Relaxed structures: CoPtCu

Films of CoPtCu with (11-20) faces were cut to different thicknesses. Each has the bulk's composition, and bare surfaces. The in-plane lattice was held at the bulk's, and all atoms relaxed.

The (11-20) surface of CoPtCu (P3m1), 4.0 Å film, spin-polarized, relaxed in PBEsol (VASP):
9
Lattice="6.2657 0 0 0 4.5714 0 0 0 15.639" pbc="T T F"
Pt 0.058 2.306 6.473
Cu 4.094 0.779 6.605
Co 2.122 3.773 6.739
Pt 6.247 0.025 7.82
Co 2.071 1.528 7.82
Cu 4.197 3.015 7.82
Co 2.122 3.773 8.9
Cu 4.094 0.779 9.034
Pt 0.058 2.306 9.166

The (11-20) surface of CoPtCu (P3m1), 5.3 Å film, spin-polarized, relaxed in PBEsol (VASP):
12
Lattice="6.2657 0 0 0 4.5714 0 0 0 16.9586" pbc="T T F"
Pt 0.065 2.312 6.472
Cu 4.098 0.767 6.665
Co 2.124 3.781 6.847
Pt 6.254 0.028 7.739
Co 2.093 1.536 7.8
Cu 4.162 3.004 7.773
Cu 4.162 0.719 9.186
Pt 6.254 2.314 9.22
Co 2.093 3.821 9.159
Co 2.124 1.496 10.112
Cu 4.098 3.053 10.293
Pt 0.065 0.027 10.486

The (11-20) surface of CoPtCu (P3m1), 6.6 Å film, spin-polarized, relaxed in PBEsol (VASP):
15
Lattice="6.2657 0 0 0 4.5714 0 0 0 18.2781" pbc="T T F"
Pt 0.069 2.304 6.489
Cu 4.092 0.784 6.658
Co 2.129 3.78 6.835
Pt 6.256 0.024 7.729
Cu 4.156 3.023 7.81
Co 2.099 1.517 7.866
Cu 4.103 0.741 9.139
Pt 0.018 2.301 9.139
Co 2.138 3.807 9.139
Co 2.099 1.517 10.412
Pt 6.256 0.024 10.549
Cu 4.156 3.023 10.468
Co 2.129 3.78 11.443
Cu 4.092 0.784 11.62
Pt 0.069 2.304 11.789
